Relaxed structures: GaAlN2

Biaxial strain was applied to GaAlN2 in the (0001) plane. Positive strain is tensile. The atoms and the rest of the lattice relaxed, so that the only stress is the imposed one.

GaAlN2 (P3m1), relaxed in rSCAN (GPAW):
{"group": "P3m1", "cell": {"a": 3.159, "c": 5.117}, "sites": [["Al", "1a", 0, 0, 0.4973], ["Ga", "1c", "2/3", "1/3", 0.9996], ["N", "1a", 0, 0, 0.8664], ["N", "1c", "2/3", "1/3", 0.3867]]}

GaAlN2 (P3m1), +1% biaxial strain in the (0001) plane, relaxed in PBEsol (VASP):
{"group": "P3m1", "cell": {"a": 3.178, "c": 5.07}, "sites": [["Al", "1a", 0, 0, 0.4959], ["Ga", "1c", "2/3", "1/3", 0.9979], ["N", "1a", 0, 0, 0.871], ["N", "1c", "2/3", "1/3", 0.3852]]}

GaAlN2 (P3m1), +1% biaxial strain in the (0001) plane, relaxed in rSCAN (GPAW):
{"group": "P3m1", "cell": {"a": 3.19, "c": 5.089}, "sites": [["Al", "1a", 0, 0, 0.4962], ["Ga", "1c", "2/3", "1/3", 0.9981], ["N", "1a", 0, 0, 0.8679], ["N", "1c", "2/3", "1/3", 0.3878]]}

GaAlN2 (P3m1), +2% biaxial strain in the (0001) plane, relaxed in PBEsol (VASP):
{"group": "P3m1", "cell": {"a": 3.209, "c": 5.043}, "sites": [["Al", "1a", 0, 0, 0.4947], ["Ga", "1c", "2/3", "1/3", 0.9966], ["N", "1a", 0, 0, 0.8723], ["N", "1c", "2/3", "1/3", 0.3864]]}

GaAlN2 (P3m1), +2% biaxial strain in the (0001) plane, relaxed in rSCAN (GPAW):
{"group": "P3m1", "cell": {"a": 3.222, "c": 5.061}, "sites": [["Al", "1a", 0, 0, 0.4951], ["Ga", "1c", "2/3", "1/3", 0.9966], ["N", "1a", 0, 0, 0.8694], ["N", "1c", "2/3", "1/3", 0.3888]]}

GaAlN2 (P3m1), +3% biaxial strain in the (0001) plane, relaxed in PBEsol (VASP):
{"group": "P3m1", "cell": {"a": 3.24, "c": 5.016}, "sites": [["Al", "1a", 0, 0, 0.4936], ["Ga", "1c", "2/3", "1/3", 0.9952], ["N", "1a", 0, 0, 0.8736], ["N", "1c", "2/3", "1/3", 0.3876]]}

GaAlN2 (P3m1), +3% biaxial strain in the (0001) plane, relaxed in rSCAN (GPAW):
{"group": "P3m1", "cell": {"a": 3.253, "c": 5.033}, "sites": [["Al", "1a", 0, 0, 0.4941], ["Ga", "1c", "2/3", "1/3", 0.9952], ["N", "1a", 0, 0, 0.8708], ["N", "1c", "2/3", "1/3", 0.3899]]}

GaAlN2 (P3m1), +3% biaxial strain in the (0001) plane, other dimensions held, relaxed in PBEsol (VASP):
{"group": "P3m1", "cell": {"a": 3.24, "c": 5.096}, "sites": [["Al", "1a", 0, 0, 0.4951], ["Ga", "1c", "2/3", "1/3", 0.9968], ["N", "1a", 0, 0, 0.872], ["N", "1c", "2/3", "1/3", 0.3861]]}

GaAlN2 (P3m1), +3% biaxial strain in the (0001) plane, other dimensions held, relaxed in rSCAN (GPAW):
{"group": "P3m1", "cell": {"a": 3.253, "c": 5.117}, "sites": [["Al", "1a", 0, 0, 0.4957], ["Ga", "1c", "2/3", "1/3", 0.9968], ["N", "1a", 0, 0, 0.8693], ["N", "1c", "2/3", "1/3", 0.3882]]}
